Relaxed structures: ZrVAg

In ZrVAg at 2.5 GPa, every Ag atom was replaced by Li, Zn or Au. Each began in the structure of ZrVAg, and the atoms and the lattice relaxed at 2.5 GPa within its symmetry.

ZrVAg (P4/nmm), at 2.5 GPa, relaxed in LDA (VASP):
{"group": "P4/nmm", "origin": 2, "cell": {"a": 3.012, "c": 10.869}, "sites": [["Ag", "2c", 0.25, 0.25, 0.4174], ["V", "2c", 0.25, 0.25, 0.0569], ["Zr", "2c", 0.25, 0.25, 0.7742]]}

ZrVAg (P4/nmm), at 2.5 GPa, relaxed in SG4 (VASP):
{"group": "P4/nmm", "origin": 2, "cell": {"a": 3.046, "c": 10.978}, "sites": [["Ag", "2c", 0.25, 0.25, 0.4171], ["V", "2c", 0.25, 0.25, 0.0575], ["Zr", "2c", 0.25, 0.25, 0.7743]]}

ZrVLi (P4/nmm), at 2.5 GPa, relaxed in r2SCAN (our DFT code):
{"group": "P4/nmm", "origin": 2, "cell": {"a": 3.06, "c": 11.488}, "sites": [["Li", "2c", 0.25, 0.25, 0.4217], ["V", "2c", 0.25, 0.25, 0.0563], ["Zr", "2c", 0.25, 0.25, 0.7849]]}

ZrVLi (P4/nmm), at 2.5 GPa, relaxed in PBEsol (our DFT code):
{"group": "P4/nmm", "origin": 2, "cell": {"a": 3.023, "c": 11.384}, "sites": [["Li", "2c", 0.25, 0.25, 0.4207], ["V", "2c", 0.25, 0.25, 0.0563], ["Zr", "2c", 0.25, 0.25, 0.7838]]}

ZrVLi (P4/nmm), at 2.5 GPa, relaxed in LDA (VASP):
{"group": "P4/nmm", "origin": 2, "cell": {"a": 2.997, "c": 11.206}, "sites": [["Li", "2c", 0.25, 0.25, 0.4219], ["V", "2c", 0.25, 0.25, 0.0565], ["Zr", "2c", 0.25, 0.25, 0.7824]]}

ZrVLi (P4/nmm), at 2.5 GPa, relaxed in SG4 (VASP):
{"group": "P4/nmm", "origin": 2, "cell": {"a": 3.032, "c": 11.388}, "sites": [["Li", "2c", 0.25, 0.25, 0.421], ["V", "2c", 0.25, 0.25, 0.0565], ["Zr", "2c", 0.25, 0.25, 0.7837]]}

ZrVZn (P4/nmm), at 2.5 GPa, relaxed in r2SCAN (our DFT code):
{"group": "P4/nmm", "origin": 2, "cell": {"a": 3.071, "c": 10.457}, "sites": [["V", "2c", 0.25, 0.25, 0.0586], ["Zn", "2c", 0.25, 0.25, 0.4335], ["Zr", "2c", 0.25, 0.25, 0.7602]]}

ZrVZn (P4/nmm), at 2.5 GPa, relaxed in PBEsol (our DFT code):
{"group": "P4/nmm", "origin": 2, "cell": {"a": 3.032, "c": 10.455}, "sites": [["V", "2c", 0.25, 0.25, 0.0583], ["Zn", "2c", 0.25, 0.25, 0.4314], ["Zr", "2c", 0.25, 0.25, 0.7612]]}

ZrVZn (P4/nmm), at 2.5 GPa, relaxed in LDA (VASP):
{"group": "P4/nmm", "origin": 2, "cell": {"a": 3.004, "c": 10.355}, "sites": [["V", "2c", 0.25, 0.25, 0.058], ["Zn", "2c", 0.25, 0.25, 0.4321], ["Zr", "2c", 0.25, 0.25, 0.7607]]}

ZrVZn (P4/nmm), at 2.5 GPa, relaxed in SG4 (VASP):
{"group": "P4/nmm", "origin": 2, "cell": {"a": 3.042, "c": 10.452}, "sites": [["V", "2c", 0.25, 0.25, 0.0586], ["Zn", "2c", 0.25, 0.25, 0.4315], ["Zr", "2c", 0.25, 0.25, 0.761]]}

ZrVAu (P4/nmm), at 2.5 GPa, relaxed in r2SCAN (our DFT code):
{"group": "P4/nmm", "origin": 2, "cell": {"a": 3.351, "c": 9.349}, "sites": [["Au", "2c", 0.25, 0.25, 0.412], ["V", "2c", 0.25, 0.25, 0.066], ["Zr", "2c", 0.25, 0.25, 0.7531]]}

ZrVAu (P4/nmm), at 2.5 GPa, relaxed in PBEsol (our DFT code):
{"group": "P4/nmm", "origin": 2, "cell": {"a": 3.316, "c": 9.285}, "sites": [["Au", "2c", 0.25, 0.25, 0.4128], ["V", "2c", 0.25, 0.25, 0.0667], ["Zr", "2c", 0.25, 0.25, 0.7539]]}

ZrVAu (P4/nmm), at 2.5 GPa, relaxed in LDA (VASP):
{"group": "P4/nmm", "origin": 2, "cell": {"a": 3.287, "c": 9.244}, "sites": [["Au", "2c", 0.25, 0.25, 0.4128], ["V", "2c", 0.25, 0.25, 0.0668], ["Zr", "2c", 0.25, 0.25, 0.7552]]}

ZrVAu (P4/nmm), at 2.5 GPa, relaxed in SG4 (VASP):
{"group": "P4/nmm", "origin": 2, "cell": {"a": 3.322, "c": 9.271}, "sites": [["Au", "2c", 0.25, 0.25, 0.4135], ["V", "2c", 0.25, 0.25, 0.0668], ["Zr", "2c", 0.25, 0.25, 0.7529]]}
